Relaxed structures: Sn4Ge3

One point defect at a time was put into Sn4Ge3: Ge vacancy (site 5 of 6); Li interstitial. The perfect cell has 28 atoms. Its lattice was held, and the atoms relaxed.

Sn4Ge3 (P1), relaxed in r2SCAN (our DFT code):
28
Lattice="7.2755 2.1881 -0.0107 0 8.7523 0 -1.3419 -4.3761 13.0373" pbc="T T T"
Ge 1.86 2.188 0.767
Sn 4.536 2.189 0.751
Ge 1.86 6.564 0.767
Sn 4.536 6.565 0.751
Sn 1.172 -0.001 2.137
Sn 1.172 4.376 2.137
Ge 5.919 2.189 3.033
Ge 5.919 6.565 3.033
Ge 5.395 4.376 4.275
Ge 5.395 8.752 4.275
Sn 2.733 0 4.489
Sn 2.733 4.376 4.489
Sn 1.871 2.188 5.984
Sn 1.871 6.564 5.984
Ge 6.54 0.001 6.498
Ge 6.54 4.377 6.498
Ge 6.01 2.188 7.741
Ge 6.01 6.564 7.741
Sn 3.429 2.188 8.304
Sn 3.429 6.564 8.304
Sn 2.704 0 9.856
Sn 2.704 4.376 9.856
Sn -0.093 -0.001 10.177
Sn -0.093 4.376 10.177
Ge -0.645 -2.189 11.618
Ge -0.645 2.187 11.618
Sn 4.076 0.001 12.292
Sn 4.076 4.377 12.292

Sn4Ge3 (P1), relaxed in PBEsol (our DFT code):
28
Lattice="7.2503 2.182 -0.0161 0 8.7279 0 -1.3471 -4.364 12.9974" pbc="T T T"
Ge 1.851 2.182 0.759
Sn 4.516 2.183 0.759
Ge 1.851 6.546 0.759
Sn 4.516 6.546 0.759
Sn 1.158 -0.001 2.123
Sn 1.158 4.363 2.123
Ge 5.895 2.184 3.032
Ge 5.895 6.547 3.032
Ge 5.378 4.364 4.258
Ge 5.378 8.728 4.258
Sn 2.724 0 4.462
Sn 2.724 4.364 4.462
Sn 1.858 2.181 5.96
Sn 1.858 6.545 5.96
Ge 6.511 0.001 6.478
Ge 6.511 4.365 6.478
Ge 5.989 2.182 7.705
Ge 5.989 6.546 7.705
Sn 3.413 2.182 8.274
Sn 3.413 6.546 8.274
Sn 2.687 0 9.831
Sn 2.687 4.364 9.831
Sn -0.104 -0.001 10.137
Sn -0.104 4.363 10.137
Ge -0.649 -2.184 11.572
Ge -0.649 2.18 11.572
Sn 4.057 0.001 12.261
Sn 4.057 4.365 12.261

Sn4Ge3 (P1), relaxed in r2SCAN+D3(BJ) (our DFT code):
28
Lattice="7.2427 2.1774 -0.0098 0 8.7094 0 -1.3344 -4.3547 12.9761" pbc="T T T"
Ge 1.851 2.177 0.76
Sn 4.515 2.178 0.754
Ge 1.851 6.532 0.76
Sn 4.515 6.533 0.754
Sn 1.165 -0.001 2.123
Sn 1.165 4.354 2.123
Ge 5.894 2.179 3.024
Ge 5.894 6.533 3.024
Ge 5.373 4.355 4.258
Ge 5.373 8.709 4.258
Sn 2.722 0 4.463
Sn 2.722 4.355 4.463
Sn 1.862 2.177 5.954
Sn 1.862 6.532 5.954
Ge 6.512 0.001 6.47
Ge 6.512 4.356 6.47
Ge 5.985 2.177 7.704
Ge 5.985 6.532 7.704
Sn 3.414 2.178 8.265
Sn 3.414 6.532 8.265
Sn 2.693 0 9.814
Sn 2.693 4.355 9.814
Sn -0.092 -0.001 10.126
Sn -0.092 4.354 10.126
Ge -0.641 -2.179 11.559
Ge -0.641 2.176 11.559
Sn 4.061 0.001 12.24
Sn 4.061 4.355 12.24

Sn4Ge3 (P1), relaxed in rev-vdW-DF2 (CP2K):
28
Lattice="7.3968 2.2274 -0.0138 0 8.9097 0 -1.3696 -4.4549 13.2598" pbc="T T T"
Ge 1.89 2.227 0.775
Sn 4.614 2.228 0.767
Ge 1.89 6.682 0.775
Sn 4.614 6.683 0.767
Sn 1.186 0 2.171
Sn 1.186 4.455 2.171
Ge 6.015 2.229 3.093
Ge 6.015 6.683 3.093
Ge 5.484 4.455 4.349
Ge 5.484 8.91 4.349
Sn 2.771 0 4.56
Sn 2.771 4.455 4.56
Sn 1.903 2.227 6.081
Sn 1.903 6.682 6.081
Ge 6.647 0.001 6.61
Ge 6.647 4.456 6.61
Ge 6.108 2.227 7.864
Ge 6.108 6.682 7.864
Sn 3.48 2.227 8.444
Sn 3.48 6.682 8.444
Sn 2.749 0 10.026
Sn 2.749 4.455 10.026
Sn -0.094 -0.001 10.344
Sn -0.094 4.454 10.344
Ge -0.659 -2.229 11.809
Ge -0.659 2.226 11.809
Sn 4.137 0 12.508
Sn 4.137 4.455 12.508

A neutral Li interstitial in Sn4Ge3 (P1), 28-atom cell, relaxed in r2SCAN (our DFT code):
29
Lattice="7.2755 2.1881 -0.0107 0 8.7523 0 -1.3419 -4.3761 13.0373" pbc="T T T"
Ge 1.876 2.184 0.788
Sn 4.549 2.189 0.765
Ge 1.868 6.568 0.798
Sn 4.543 6.57 0.771
Sn 1.156 0.007 2.147
Sn 1.159 4.371 2.14
Ge 5.915 2.189 3.055
Ge 5.919 6.564 3.057
Ge 5.394 8.755 4.249
Ge 5.395 4.377 4.261
Sn 2.738 -0.002 4.485
Sn 2.738 4.377 4.48
Sn 1.866 2.191 5.96
Sn 1.868 6.561 5.964
Ge 6.538 0.002 6.465
Ge 6.539 4.371 6.484
Ge 6.026 2.156 7.705
Ge 6.015 6.594 7.693
Sn 3.414 2.173 8.286
Sn 3.409 6.572 8.295
Li 5.391 4.364 9.165
Sn 2.738 0.002 9.872
Sn 2.64 4.369 9.865
Sn -0.055 -0.037 10.174
Sn -0.136 4.418 10.191
Ge -0.626 2.178 11.644
Ge -0.654 -2.169 11.662
Sn 4.068 0.006 12.322
Sn 4.067 4.375 12.298

A neutral Li interstitial in Sn4Ge3 (P1), 28-atom cell, relaxed in PBEsol (our DFT code):
29
Lattice="7.2503 2.182 -0.0161 0 8.7279 0 -1.3471 -4.364 12.9974" pbc="T T T"
Ge 1.872 2.177 0.777
Sn 4.534 2.178 0.77
Ge 1.864 6.551 0.797
Sn 4.527 6.556 0.775
Sn 1.142 0.01 2.133
Sn 1.148 4.356 2.122
Ge 5.892 2.185 3.053
Ge 5.899 6.546 3.052
Ge 5.376 4.366 4.246
Ge 5.375 8.73 4.23
Sn 2.726 -0.002 4.461
Sn 2.726 4.364 4.453
Sn 1.855 2.186 5.936
Sn 1.858 6.542 5.939
Ge 6.511 0.002 6.442
Ge 6.512 4.357 6.465
Ge 6.001 2.152 7.67
Ge 5.989 6.572 7.656
Sn 3.396 2.171 8.259
Sn 3.392 6.547 8.268
Li 5.349 4.35 9.143
Sn 2.729 0.001 9.843
Sn 2.613 4.356 9.843
Sn -0.06 -0.033 10.13
Sn -0.159 4.406 10.153
Ge -0.664 -2.157 11.616
Ge -0.622 2.17 11.602
Sn 4.047 0.006 12.294
Sn 4.055 4.362 12.261

A neutral Li interstitial in Sn4Ge3 (P1), 28-atom cell, relaxed in r2SCAN+D3(BJ) (our DFT code):
29
Lattice="7.2427 2.1774 -0.0098 0 8.7094 0 -1.3344 -4.3547 12.9761" pbc="T T T"
Ge 1.867 2.174 0.779
Sn 4.528 2.177 0.77
Ge 1.86 6.536 0.791
Sn 4.522 6.539 0.774
Sn 1.148 0.007 2.133
Sn 1.152 4.35 2.126
Ge 5.89 2.179 3.048
Ge 5.893 6.532 3.049
Ge 5.373 4.356 4.245
Ge 5.372 8.712 4.232
Sn 2.727 -0.002 4.46
Sn 2.727 4.355 4.455
Sn 1.856 2.18 5.933
Sn 1.859 6.529 5.935
Ge 6.508 0.002 6.439
Ge 6.509 4.349 6.458
Ge 6.001 2.146 7.667
Ge 5.99 6.56 7.654
Sn 3.399 2.163 8.248
Sn 3.396 6.539 8.255
Li 5.363 4.342 9.124
Sn 2.729 0.001 9.83
Sn 2.628 4.349 9.824
Sn -0.053 -0.036 10.12
Sn -0.138 4.397 10.138
Ge -0.651 -2.157 11.601
Ge -0.618 2.167 11.584
Sn 4.054 4.354 12.244
Sn 4.053 0.005 12.271

A neutral Li interstitial in Sn4Ge3 (P1), 28-atom cell, relaxed in rev-vdW-DF2 (CP2K):
29
Lattice="7.3968 2.2274 -0.0138 0 8.9097 0 -1.3696 -4.4549 13.2598" pbc="T T T"
Ge 1.912 2.223 0.792
Sn 4.631 2.225 0.775
Ge 1.905 6.687 0.818
Sn 4.625 6.691 0.78
Sn 1.172 0.012 2.18
Sn 1.177 4.446 2.171
Ge 6.013 2.232 3.109
Ge 6.018 6.681 3.11
Ge 5.477 4.457 4.338
Ge 5.477 8.912 4.317
Sn 2.772 0 4.559
Sn 2.772 4.454 4.552
Sn 1.902 2.232 6.059
Sn 1.91 6.678 6.059
Ge 6.653 0.003 6.564
Ge 6.65 4.447 6.592
Ge 6.118 2.192 7.829
Ge 6.108 6.713 7.813
Sn 3.457 2.214 8.433
Sn 3.456 6.685 8.44
Li 5.466 4.44 9.331
Sn 2.792 0 10.04
Sn 2.674 4.447 10.042
Sn -0.048 -0.037 10.338
Sn -0.152 4.502 10.364
Ge -0.631 2.214 11.843
Ge -0.677 -2.2 11.857
Sn 4.124 0.005 12.541
Sn 4.135 4.453 12.512
